HfTiV2O8 (Imm2)

The starting structure is that of TiO2 (P4_2/mnm), with 1/2 of the Ti replaced by V and 1/4 of the Ti replaced by Hf in one ordered arrangement.

The geometry is from LDA (Quantum ESPRESSO, 45 Ry cutoff) under symmetry constraints. Single-point runs followed with LAK (VASP). Values from the machine-learned potential PET-OMat-S follow a separate relaxation.

Computing times, on virtual CPUs of a shared Intel Xeon (Granite Rapids) server
Method | k-points | One run
LDA (Quantum ESPRESSO) | 8×8×8 | 2.6 min on 16 CPUs
LAK (VASP) | 8×8×8 | not given
HSE06 (our DFT code) | 4×4×4 | not given
PET-OMat-S | n/a | under 1 s on 1 CPU
One run is the wall time to compute the 12-atom cell from scratch, at fixed geometry with those k-points, plus any analysis of its bands, orbitals and charges, which differs between methods.

The density of states is a broadened average over interpolated bands, and can be 20% or more from the value at the Fermi level itself. LDA often misses the gap of magnetic compounds like this one. The spins were started parallel, and another order may lie lower. The k-mesh alone can make changes of about 3% in the density of states, so its trend here is hardly resolved.

The crystal is orthorhombic, Imm2 (No. 44), with a = 6.425 Å, b = 6.498 Å, c = 5.897 Å. Its sites are O 4d (0, 0.302, 0.239), 4c (0.204, 0, 0.478), 4d (0, 0.311, 0.753), 4c (0.201, 0, 0.014); Ti 2b (1/2, 0, 0.013); V 2b (0, 1/2, 0.013), 2a (0, 0, 0.254); Hf 2a (0, 0, 0.752).

At 0 K, PET-OMat-S finds it unstable, with imaginary vibration at the zone centre (down to 82i cm⁻¹).

Formation energy (eV/atom): LDA gives −3.140
Spin moment per atom (μB): LDA gives 0.17, LAK gives 0.17
Volume per atom (Å³): LDA gives 10.26, PET-OMat-S gives 11.01
Density of states within 0.4 eV of E_F (states/eV per atom): LDA gives 0.37, LAK gives 0.30

It has no band gap in LDA, and the states at the Fermi level are mainly V d.